Relaxed structures: Y2TeSe3

In Y2TeSe3, every Y atom was replaced by Sc, Gd or Er. Each began in the structure of Y2TeSe3, and the atoms and the lattice relaxed within its symmetry.

Y2TeSe3 (P-4m2), relaxed in vdW-DF-cx (Quantum ESPRESSO):
{"group": "P-4m2", "cell": {"a": 4.142, "c": 8.343}, "sites": [["Se", "1a", 0, 0, 0], ["Se", "2g", 0, 0.5, 0.6312], ["Te", "1b", 0.5, 0.5, 0], ["Y", "2g", 0, 0.5, 0.284]]}

Y2TeSe3 (P-4m2), relaxed in LDA (CP2K):
{"group": "P-4m2", "cell": {"a": 4.1, "c": 8.27}, "sites": [["Se", "1a", 0, 0, 0], ["Se", "2g", 0, 0.5, 0.6306], ["Te", "1b", 0.5, 0.5, 0], ["Y", "2g", 0, 0.5, 0.2847]]}

Sc2TeSe3 (P-4m2), relaxed in vdW-DF-cx (Quantum ESPRESSO):
{"group": "P-4m2", "cell": {"a": 4.038, "c": 7.943}, "sites": [["Sc", "2g", 0, 0.5, 0.2839], ["Se", "1a", 0, 0, 0], ["Se", "2g", 0, 0.5, 0.627], ["Te", "1b", 0.5, 0.5, 0]]}

Sc2TeSe3 (P-4m2), relaxed in LDA (CP2K):
{"group": "P-4m2", "cell": {"a": 3.999, "c": 7.865}, "sites": [["Sc", "2g", 0, 0.5, 0.2834], ["Se", "1a", 0, 0, 0], ["Se", "2g", 0, 0.5, 0.6263], ["Te", "1b", 0.5, 0.5, 0]]}

Sc2TeSe3 (P-4m2), held on the lattice of Y2TeSe3, relaxed in PBEsol (VASP):
{"group": "P-4m2", "cell": {"a": 4.126, "c": 8.331}, "sites": [["Sc", "2g", 0, 0.5, 0.2877], ["Se", "1a", 0, 0, 0], ["Se", "2g", 0, 0.5, 0.6239], ["Te", "1b", 0.5, 0.5, 0]]}
